Relaxed structures: InGaAsSb

One point defect at a time was put into InGaAsSb: In-on-Ga antisite (site 1 of 3); In-on-Sb antisite (next to 2 Ga and 2 In). The perfect cell has 36 atoms. Its lattice was held, and the atoms relaxed.

InGaAsSb (Cm), relaxed in r2SCAN:
{"group": "Cm", "cell": {"a": 16.113, "b": 4.301, "c": 10.321, "beta": 105.86}, "sites": [["As", "2a", 0.1568, 0, 0.1684], ["As", "2a", 0.4274, 0, 0.2377], ["As", "2a", 0.4776, 0, 0.8495], ["Ga", "2a", 0.2833, 0, 0.0696], ["Ga", "2a", 0.3941, 0.5, 0.7861], ["Ga", "2a", 0.4415, 0.5, 0.3729], ["In", "2a", 0.0545, 0.5, 0.1113], ["In", "2a", 0.1037, 0.5, 0.7314], ["In", "2a", 0.2221, 0, 0.4312], ["Sb", "2a", 0.09, 0, 0.5561], ["Sb", "2a", 0.2704, 0.5, 0.9146], ["Sb", "2a", 0.3307, 0.5, 0.5192]]}

InGaAsSb (Cm), relaxed in PBEsol:
{"group": "Cm", "cell": {"a": 16.034, "b": 4.288, "c": 10.277, "beta": 105.87}, "sites": [["As", "2a", 0.1567, 0, 0.1683], ["As", "2a", 0.4275, 0, 0.2378], ["As", "2a", 0.4773, 0, 0.8498], ["Ga", "2a", 0.2832, 0, 0.0693], ["Ga", "2a", 0.3941, 0.5, 0.786], ["Ga", "2a", 0.4417, 0.5, 0.3725], ["In", "2a", 0.0546, 0.5, 0.1117], ["In", "2a", 0.1034, 0.5, 0.7314], ["In", "2a", 0.2223, 0, 0.4313], ["Sb", "2a", 0.0903, 0, 0.5564], ["Sb", "2a", 0.2701, 0.5, 0.9143], ["Sb", "2a", 0.3309, 0.5, 0.5192]]}

InGaAsSb (Cm), relaxed in r2SCAN+rVV10:
{"group": "Cm", "cell": {"a": 16.046, "b": 4.279, "c": 10.272, "beta": 105.89}, "sites": [["As", "2a", 0.1568, 0, 0.1679], ["As", "2a", 0.4274, 0, 0.2378], ["As", "2a", 0.4774, 0, 0.8497], ["Ga", "2a", 0.2833, 0, 0.0695], ["Ga", "2a", 0.3942, 0.5, 0.7861], ["Ga", "2a", 0.4414, 0.5, 0.3727], ["In", "2a", 0.0545, 0.5, 0.1117], ["In", "2a", 0.1035, 0.5, 0.7318], ["In", "2a", 0.2221, 0, 0.4311], ["Sb", "2a", 0.0901, 0, 0.556], ["Sb", "2a", 0.2704, 0.5, 0.9143], ["Sb", "2a", 0.3309, 0.5, 0.5193]]}

InGaAsSb (Cm), relaxed in PBE0:
{"group": "Cm", "cell": {"a": 16.047, "b": 4.305, "c": 10.286, "beta": 105.76}, "sites": [["As", "2a", 0.1566, 0, 0.1699], ["As", "2a", 0.4276, 0, 0.2374], ["As", "2a", 0.4779, 0, 0.8496], ["Ga", "2a", 0.2828, 0, 0.0682], ["Ga", "2a", 0.3938, 0.5, 0.7861], ["Ga", "2a", 0.4418, 0.5, 0.3726], ["In", "2a", 0.0551, 0.5, 0.1116], ["In", "2a", 0.1033, 0.5, 0.7289], ["In", "2a", 0.2231, 0, 0.4334], ["Sb", "2a", 0.0901, 0, 0.5569], ["Sb", "2a", 0.2694, 0.5, 0.9142], ["Sb", "2a", 0.3304, 0.5, 0.5192]]}

InGaAsSb (Cm), relaxed in HSE06:
{"group": "Cm", "cell": {"a": 16.064, "b": 4.313, "c": 10.293, "beta": 105.77}, "sites": [["As", "2a", 0.1566, 0, 0.1699], ["As", "2a", 0.4276, 0, 0.2373], ["As", "2a", 0.4778, 0, 0.8496], ["Ga", "2a", 0.2828, 0, 0.0681], ["Ga", "2a", 0.3939, 0.5, 0.7862], ["Ga", "2a", 0.4418, 0.5, 0.3725], ["In", "2a", 0.0552, 0.5, 0.1116], ["In", "2a", 0.1032, 0.5, 0.7288], ["In", "2a", 0.2232, 0, 0.4335], ["Sb", "2a", 0.0901, 0, 0.5569], ["Sb", "2a", 0.2694, 0.5, 0.9143], ["Sb", "2a", 0.3304, 0.5, 0.5193]]}

A neutral In-on-Ga antisite (site 1 of 3) in InGaAsSb (Cm), 36-atom cell, relaxed in r2SCAN:
36
Lattice="-2.8259 0 9.9264 -8.0565 -6.4519 -0.005 8.0565 -6.4519 0.005" pbc="T T T"
In 4.352 -8.603 0.691
Ga -3.69 -6.462 0.689
Ga 4.367 -4.291 0.694
In 0.522 -10.773 1.111
In 0.522 -6.432 1.111
In 0.608 -2.151 1.103
As 1.912 -8.603 1.735
As -5.998 -6.439 1.665
As 2.058 -4.315 1.67
As -1.86 -10.765 2.369
As -1.86 -6.44 2.369
As -1.731 -2.151 2.43
Ga -1.998 -8.603 3.701
Ga 6.082 -6.456 3.723
Ga -1.974 -4.298 3.718
In 2.335 -8.603 4.319
In -5.69 -6.449 4.275
In 2.367 -4.304 4.28
Sb 3.871 -6.459 5.14
Sb -4.186 -4.294 5.135
Sb -4.198 -8.603 5.152
Sb -0.141 -8.603 5.541
Sb -8.165 -6.45 5.523
Sb -0.108 -4.303 5.528
In -0.411 -10.763 7.256
In -0.411 -6.442 7.256
In -0.397 -2.151 7.266
Ga -3.931 -8.603 7.803
Ga 4.154 -6.441 7.779
Ga -3.903 -4.312 7.774
As -2.76 -10.75 8.433
As -2.76 -6.455 8.433
As -2.766 -2.151 8.435
Sb 1.789 -6.352 8.998
Sb -6.267 -4.401 8.993
Sb -6.285 -8.603 9.085

A neutral In-on-Ga antisite (site 1 of 3) in InGaAsSb (Cm), 36-atom cell, relaxed in PBEsol:
36
Lattice="-2.8143 0 9.8842 -8.0172 -6.4315 -0.0033 8.0172 -6.4315 0.0033" pbc="T T T"
In 4.332 -8.575 0.681
Ga -3.671 -6.44 0.684
Ga 4.346 -4.279 0.687
In 0.519 -10.739 1.11
In 0.519 -6.412 1.11
In 0.606 -2.144 1.102
As 1.904 -8.575 1.727
As -5.971 -6.417 1.659
As 2.046 -4.302 1.662
As -1.85 -10.731 2.361
As -1.85 -6.42 2.361
As -1.722 -2.144 2.419
Ga -1.984 -8.575 3.681
Ga 6.055 -6.435 3.701
Ga -1.962 -4.284 3.698
In 2.327 -8.575 4.302
In -5.66 -6.429 4.259
In 2.358 -4.29 4.263
Sb -4.173 -8.575 5.131
Sb 3.854 -6.438 5.117
Sb -4.163 -4.281 5.114
Sb -0.139 -8.575 5.52
Sb -8.124 -6.432 5.504
Sb -0.107 -4.287 5.508
In -0.416 -10.73 7.224
In -0.416 -6.421 7.224
In -0.402 -2.144 7.237
Ga 4.133 -6.421 7.743
Ga -3.885 -4.298 7.74
Ga -3.916 -8.575 7.769
As -2.754 -10.716 8.401
As -2.754 -6.435 8.401
As -2.76 -2.144 8.403
Sb -6.26 -8.575 9.044
Sb 1.776 -6.333 8.953
Sb -6.241 -4.386 8.95

A neutral In-on-Ga antisite (site 1 of 3) in InGaAsSb (Cm), 36-atom cell, relaxed in r2SCAN+rVV10:
36
Lattice="-2.8163 0 9.8788 -8.0232 -6.4192 -0.0034 8.0232 -6.4192 0.0034" pbc="T T T"
In 4.334 -8.559 0.686
Ga -3.674 -6.428 0.685
Ga 4.35 -4.27 0.689
In 0.517 -10.72 1.109
In 0.517 -6.398 1.109
In 0.605 -2.14 1.1
As 1.904 -8.559 1.723
As -5.972 -6.405 1.653
As 2.051 -4.294 1.657
As -1.853 -10.711 2.359
As -1.853 -6.407 2.359
As -1.722 -2.14 2.419
Ga -1.99 -8.559 3.681
Ga 6.058 -6.423 3.702
Ga -1.966 -4.276 3.699
In 2.324 -8.559 4.297
In -5.667 -6.416 4.254
In 2.356 -4.283 4.257
Sb -4.178 -8.559 5.129
Sb 3.857 -6.426 5.114
Sb -4.166 -4.273 5.111
Sb -0.141 -8.559 5.515
Sb -8.131 -6.417 5.499
Sb -0.108 -4.282 5.502
In -0.414 -10.708 7.226
In -0.414 -6.41 7.226
In -0.399 -2.14 7.235
Ga 4.137 -6.409 7.74
Ga -3.887 -4.29 7.736
Ga -3.917 -8.559 7.766
As -2.755 -10.695 8.395
As -2.755 -6.423 8.395
As -2.759 -2.14 8.396
Sb 1.782 -6.32 8.95
Sb -6.241 -4.379 8.947
Sb -6.26 -8.559 9.041

A neutral In-on-Ga antisite (site 1 of 3) in InGaAsSb (Cm), 36-atom cell, relaxed in PBE0:
36
Lattice="-2.8071 0 9.8956 -8.0234 -6.4573 -0.0109 8.0234 -6.4573 0.0109" pbc="T T T"
In 4.333 -8.61 0.679
Ga -3.677 -6.469 0.668
Ga 4.347 -4.293 0.679
In 0.53 -10.779 1.112
In 0.53 -6.44 1.112
In 0.612 -2.152 1.105
As 1.906 -8.61 1.744
As -5.98 -6.445 1.669
As 2.043 -4.318 1.68
As -1.848 -10.773 2.356
As -1.848 -6.446 2.356
As -1.724 -2.152 2.417
Ga -1.98 -8.61 3.685
Ga 6.066 -6.46 3.713
Ga -1.958 -4.302 3.702
In 2.338 -8.61 4.327
In -5.654 -6.454 4.278
In 2.369 -4.308 4.289
Sb -4.179 -8.61 5.133
Sb 3.854 -6.463 5.129
Sb -4.169 -4.299 5.118
Sb -0.138 -8.61 5.531
Sb -8.13 -6.455 5.508
Sb -0.106 -4.307 5.519
In -0.401 -10.772 7.211
In -0.401 -6.448 7.211
In -0.387 -2.152 7.22
Ga -3.914 -8.61 7.777
Ga 4.136 -6.447 7.762
Ga -3.888 -4.315 7.751
As -2.738 -10.759 8.409
As -2.738 -6.46 8.409
As -2.742 -2.152 8.41
Sb -6.265 -8.61 9.049
Sb 1.775 -6.363 8.975
Sb -6.249 -4.399 8.964

A neutral In-on-Ga antisite (site 1 of 3) in InGaAsSb (Cm), 36-atom cell, relaxed in HSE06:
36
Lattice="-2.8107 0 9.9018 -8.0321 -6.4694 -0.0105 8.0321 -6.4694 0.0105" pbc="T T T"
In 4.337 -8.626 0.678
Ga -3.681 -6.481 0.668
Ga 4.351 -4.301 0.679
In 0.532 -10.799 1.113
In 0.532 -6.452 1.113
In 0.613 -2.156 1.106
As 1.908 -8.626 1.745
As -5.987 -6.457 1.671
As 2.045 -4.326 1.681
As -1.85 -10.793 2.358
As -1.85 -6.458 2.358
As -1.727 -2.156 2.417
Ga -1.982 -8.626 3.687
Ga 6.072 -6.473 3.714
Ga -1.961 -4.31 3.703
In 2.342 -8.626 4.331
In -5.66 -6.466 4.282
In 2.373 -4.316 4.293
Sb -4.185 -8.626 5.137
Sb 3.858 -6.475 5.133
Sb -4.174 -4.307 5.122
Sb -0.138 -8.626 5.535
Sb -8.139 -6.468 5.512
Sb -0.107 -4.314 5.523
In -0.403 -10.792 7.213
In -0.403 -6.46 7.213
In -0.389 -2.156 7.223
Ga -3.918 -8.626 7.783
Ga 4.14 -6.459 7.767
Ga -3.892 -4.323 7.757
As -2.741 -10.779 8.413
As -2.741 -6.472 8.413
As -2.746 -2.156 8.415
Sb 1.775 -6.374 8.98
Sb -6.257 -4.408 8.969
Sb -6.273 -8.626 9.056

A neutral In-on-Sb antisite (next to 2 Ga and 2 In) in InGaAsSb (Cm), 36-atom cell, relaxed in r2SCAN:
36
Lattice="-2.8259 0 9.9264 -8.0565 -6.4519 -0.005 8.0565 -6.4519 0.005" pbc="T T T"
Ga 4.381 -8.599 0.697
Ga -3.691 -6.452 0.686
Ga 4.381 -4.304 0.697
In 0.522 -6.452 1.044
In 0.598 -10.75 1.128
In 0.598 -2.153 1.128
As 2.045 -8.572 1.633
As 2.045 -4.332 1.633
As -5.982 -6.452 1.714
As -1.807 -10.742 2.341
As -1.807 -2.162 2.341
As -1.862 -6.452 2.371
Ga -2.027 -8.618 3.694
Ga 6.035 -6.452 3.653
Ga -2.027 -4.286 3.694
In 2.246 -8.382 4.225
In 2.246 -4.522 4.225
In -5.636 -6.452 4.332
Sb -4.243 -8.777 5.137
Sb -4.243 -4.127 5.137
In 4.042 -6.452 5.279
Sb -0.172 -8.604 5.542
Sb -8.161 -6.452 5.474
Sb -0.172 -4.3 5.542
In -0.376 -10.789 7.258
In -0.395 -6.452 7.289
In -0.376 -2.115 7.258
Ga -3.919 -8.647 7.798
Ga -3.919 -4.257 7.798
Ga 4.141 -6.452 7.85
As -2.801 -6.452 8.37
As -2.725 -10.754 8.468
As -2.725 -2.149 8.468
Sb -6.276 -8.607 9.081
Sb 1.788 -6.452 9.112
Sb -6.276 -4.297 9.081

A neutral In-on-Sb antisite (next to 2 Ga and 2 In) in InGaAsSb (Cm), 36-atom cell, relaxed in PBEsol:
36
Lattice="-2.8143 0 9.8842 -8.0172 -6.4315 -0.0033 8.0172 -6.4315 0.0033" pbc="T T T"
Ga 4.359 -8.576 0.689
Ga -3.674 -6.432 0.68
Ga 4.359 -4.287 0.689
In 0.517 -6.432 1.038
In 0.6 -10.715 1.135
In 0.6 -2.148 1.135
As 2.035 -8.54 1.627
As 2.035 -4.323 1.627
As -5.953 -6.432 1.715
As -1.796 -10.703 2.331
As -1.796 -2.16 2.331
As -1.852 -6.432 2.362
Ga 6.003 -6.432 3.615
Ga -2.019 -8.586 3.678
Ga -2.019 -4.277 3.678
In 2.242 -8.325 4.214
In 2.242 -4.538 4.214
In -5.596 -6.432 4.325
Sb -4.232 -8.763 5.108
Sb -4.232 -4.1 5.108
In 4.045 -6.432 5.268
Sb -8.124 -6.432 5.44
Sb -0.17 -8.581 5.522
Sb -0.17 -4.282 5.522
In -0.381 -10.763 7.225
In -0.381 -2.1 7.225
In -0.402 -6.432 7.255
Ga -3.902 -8.621 7.755
Ga 4.12 -6.432 7.835
Ga -3.902 -4.242 7.755
As -2.8 -6.432 8.333
As -2.719 -10.72 8.438
As -2.719 -2.143 8.438
Sb -6.249 -8.577 9.036
Sb -6.249 -4.286 9.036
Sb 1.771 -6.432 9.069

A neutral In-on-Sb antisite (next to 2 Ga and 2 In) in InGaAsSb (Cm), 36-atom cell, relaxed in r2SCAN+rVV10:
36
Lattice="-2.8163 0 9.8788 -8.0232 -6.4192 -0.0034 8.0232 -6.4192 0.0034" pbc="T T T"
Ga 4.362 -8.556 0.69
Ga -3.676 -6.419 0.682
Ga 4.362 -4.283 0.69
In 0.509 -6.419 1.033
In 0.6 -10.696 1.133
In 0.6 -2.143 1.133
As 2.037 -8.522 1.62
As 2.037 -4.316 1.62
As -5.952 -6.419 1.713
As -1.798 -10.685 2.325
As -1.798 -2.153 2.325
As -1.858 -6.419 2.363
Ga 6.015 -6.419 3.621
Ga -2.023 -8.576 3.678
Ga -2.023 -4.263 3.678
In 2.234 -8.302 4.203
In 2.234 -4.537 4.203
In -5.597 -6.419 4.323
Sb -4.233 -8.755 5.111
Sb -4.233 -4.083 5.111
In 4.052 -6.419 5.264
Sb -8.122 -6.419 5.44
Sb -0.172 -8.561 5.516
Sb -0.172 -4.277 5.516
In -0.379 -10.739 7.223
In -0.379 -2.1 7.223
In -0.403 -6.419 7.255
Ga -3.908 -8.609 7.757
Ga 4.122 -6.419 7.824
Ga -3.908 -4.229 7.757
As -2.803 -6.419 8.322
As -2.716 -10.701 8.434
As -2.716 -2.138 8.434
Sb -6.253 -8.563 9.035
Sb -6.253 -4.275 9.035
Sb 1.775 -6.419 9.063

A neutral In-on-Sb antisite (next to 2 Ga and 2 In) in InGaAsSb (Cm), 36-atom cell, relaxed in PBE0:
36
Lattice="-2.8071 0 9.8956 -8.0234 -6.4573 -0.0109 8.0234 -6.4573 0.0109" pbc="T T T"
Ga 4.372 -8.593 0.705
Ga -3.669 -6.457 0.683
Ga 4.372 -4.322 0.705
In 0.481 -6.457 0.998
In 0.609 -10.755 1.131
In 0.609 -2.16 1.131
As 2.019 -8.557 1.602
As 2.019 -4.358 1.602
As -5.954 -6.457 1.721
As -1.781 -10.754 2.337
As -1.781 -2.161 2.337
As -1.861 -6.457 2.387
Ga -2.017 -8.643 3.71
Ga 6.096 -6.457 3.662
Ga -2.017 -4.271 3.71
In 2.18 -8.256 4.176
In 2.18 -4.659 4.176
In -5.548 -6.457 4.331
Sb -4.257 -8.885 5.095
Sb -4.257 -4.03 5.095
In 4.126 -6.457 5.291
Sb -0.175 -8.599 5.55
Sb -8.054 -6.457 5.466
Sb -0.175 -4.315 5.55
In -0.355 -10.801 7.234
In -0.355 -2.114 7.234
In -0.411 -6.457 7.283
Ga -3.92 -8.685 7.745
Ga -3.92 -4.229 7.745
Ga 4.127 -6.457 7.85
As -2.83 -6.457 8.304
As -2.696 -10.768 8.454
As -2.696 -2.146 8.454
Sb -6.25 -8.623 9.061
Sb 1.768 -6.457 9.085
Sb -6.25 -4.291 9.061

A neutral In-on-Sb antisite (next to 2 Ga and 2 In) in InGaAsSb (Cm), 36-atom cell, relaxed in HSE06:
36
Lattice="-2.8107 0 9.9018 -8.0321 -6.4694 -0.0105 8.0321 -6.4694 0.0105" pbc="T T T"
Ga 4.376 -8.609 0.708
Ga -3.671 -6.469 0.685
Ga 4.376 -4.33 0.708
In 0.484 -6.469 0.999
In 0.61 -10.776 1.127
In 0.61 -2.162 1.127
As 2.02 -8.575 1.603
As 2.02 -4.364 1.603
As -5.96 -6.469 1.717
As -1.782 -10.776 2.338
As -1.782 -2.163 2.338
As -1.86 -6.469 2.389
Ga -2.017 -8.66 3.711
Ga 6.098 -6.469 3.67
Ga -2.017 -4.278 3.711
In 2.182 -8.283 4.182
In 2.182 -4.656 4.182
In -5.555 -6.469 4.33
Sb -4.258 -8.894 5.097
Sb -4.258 -4.044 5.097
In 4.12 -6.469 5.291
Sb -8.061 -6.469 5.47
Sb -0.177 -8.619 5.555
Sb -0.177 -4.319 5.555
In -0.355 -10.825 7.241
In -0.355 -2.114 7.241
In -0.412 -6.469 7.284
Ga -3.925 -8.7 7.751
Ga -3.925 -4.239 7.751
Ga 4.126 -6.469 7.854
As -2.833 -6.469 8.308
As -2.702 -10.79 8.452
As -2.702 -2.149 8.452
Sb -6.256 -8.64 9.07
Sb 1.766 -6.469 9.093
Sb -6.256 -4.298 9.07
